Crystal record: RhAl3 (Cmcm)

This crystal was derived from AgAl3 (Cmcm) by replacing Ag by Rh.

Structure relaxed by r2SCAN in the program VASP. Relaxed separately: PBEsol (VASP).

Computing times, on virtual CPUs of a shared Intel Xeon server
Method | k-points | One run
r2SCAN (VASP) | 7×7×9 | not given
PBEsol (VASP) | 7×7×9 | not given
TPSS (VASP) | 7×7×9 | not given
HSE06 (VASP) | 6×6×8 | not given
PBEsol+DMFT (w2dynamics) | 10×6×6 | 6 min on 8 CPUs
One run is the wall time to compute the 8-atom cell from scratch, at fixed geometry with those k-points, plus any analysis of its bands, orbitals and charges, which differs between methods. HSE06 (VASP) takes its exact exchange from every second k-point along each axis. DMFT's k-points and times are for primitive cells, which can have fewer atoms, and one run covers its bands and all the iterations of its loop.

The thermal expansion is from quasi-harmonic theory to first order, for the perfect crystal. Against 74 measured crystals, r2SCAN's mean coefficient was typically 10% off, and one time in ten 30% or more. PBEsol's was no worse, at 9% and 21%. The phonons were computed in supercells, with k-meshes of their own and a smearing of 0.3 eV. The learned potential's expansion is only a rough guide: typically 10% off PBEsol's, and at times a third or more. A metal's electrons add a small part, which the learned potential leaves out. The heat capacity is that of harmonic phonons and any free electrons at the static lattice, with the work of expansion. Against 65 measured crystals, the heat capacity in r2SCAN or PBEsol was typically 1.5% off, and one time in ten 5% or more.

The crystal is orthorhombic (Cmcm). Its primitive cell in JSON:
{"lattice_angstrom": [[3.7899, -4.0101, 0.0], [3.7899, 4.0101, 0.0], [0.0, 0.0, 3.7928]], "species": ["Al", "Al", "Al", "Al", "Al", "Al", "Rh", "Rh"], "fractional": [[0.3727, 0.6273, 0.25], [0.6273, 0.3727, 0.75], [0.8846, 0.647, 0.25], [0.1154, 0.353, 0.75], [0.647, 0.8846, 0.75], [0.353, 0.1154, 0.25], [0.8522, 0.1478, 0.25], [0.1478, 0.8522, 0.75]]}

Property | r2SCAN | PBEsol
Formation energy (eV/atom) | −0.578 | −0.531
Volume per atom (Å³) | 14.41 | 14.44
Mean linear thermal expansion coefficient at 300 K (10⁻⁶/K) | 11.7 | 12.8
Heat capacity at constant pressure at 300 K (J/(K·mol of atoms)) | 22.9 | 23.1

It has no band gap in r2SCAN, and the states at the Fermi level are mainly Rh d and Al p. It has none in HSE06 either. Dynamical mean-field theory (PBEsol+DMFT in w2dynamics; U = 4.5 eV and J = 0.67 eV on Rh d) describes the paramagnet at 600 K. Such results depend on U and J. The paramagnet is a Fermi liquid. It has a mass enhancement of 1.0 and no large unscreened d moment.

At 0 K, r2SCAN finds no imaginary vibration at the zone centre.